Computed properties of LiTi2As3 (P-4m2)

LiTi2As3 was derived from CuHf2Sb3 (P-4m2) by replacing Sb by As, then replacing Hf by Ti, then replacing Cu by Li.

Structure relaxed by r2SCAN in our DFT code. Relaxed separately: the hybrid HSE06 (our DFT code), PBEsol (our DFT code) and the machine-learned potential PET-OMat-S.

Computing times, on virtual CPUs of a shared AMD EPYC server
Method | k-points | One run
r2SCAN (our DFT code) | 11×11×5 | 44 s on 1 CPU
r2SCAN (VASP) | 11×11×5 | not given
PBEsol (our DFT code) | 11×11×5 | 28 s on 1 CPU
rSCAN (VASP) | 11×11×5 | not given
OFR2 (VASP) | 11×11×5 | not given
HSE06 (our DFT code) | 9×9×4 | 92 s on 4 CPUs
PET-OMat-S | n/a | under 1 s on 1 CPU
One run is the wall time to compute the 6-atom cell from scratch, at fixed geometry with those k-points, plus any analysis of its bands, orbitals and charges, which differs between methods.

HSE06 tends to make a metal's bands too wide and its moments too large, so a GGA is often nearer to measurement. The density of states is a broadened average over interpolated bands, and can be 20% or more from the value at the Fermi level itself.

Formation energy (eV/atom): r2SCAN gives −0.723, HSE06 gives −0.724, PBEsol gives −0.675, PET-OMat-S gives −0.614
Volume per atom (Å³): r2SCAN gives 16.34, HSE06 gives 16.05, PBEsol gives 15.84, PET-OMat-S gives 16.59
Bulk modulus (GPa): HSE06 gives 109, PBEsol gives 107, PET-OMat-S gives 93
Density of states at E_F (states/eV per atom): r2SCAN gives 0.37, HSE06 gives 0.21, PBEsol gives 0.50
Shear modulus (GPa): HSE06 gives 52, PBEsol gives 45, PET-OMat-S gives 40
Debye temperature from elasticity (K): HSE06 gives 401, PBEsol gives 372, PET-OMat-S gives 355

It has no band gap in r2SCAN, and the states at the Fermi level are mainly Ti d. It has none in HSE06 either.

At 0 K, r2SCAN finds no imaginary vibration at the zone centre.

data_LiTi2As3
_symmetry_space_group_name_H-M 'P-4m2'
_symmetry_Int_Tables_number 115
_cell_length_a 3.6
_cell_length_b 3.6
_cell_length_c 7.564
_cell_angle_alpha 90
_cell_angle_beta 90
_cell_angle_gamma 90
loop_
_atom_site_label
_atom_site_fract_x
_atom_site_fract_y
_atom_site_fract_z
Li1 0 0 0
As1 0.5 0.5 0
As2 0.5 0 0.3582
Ti1 0 0.5 0.2812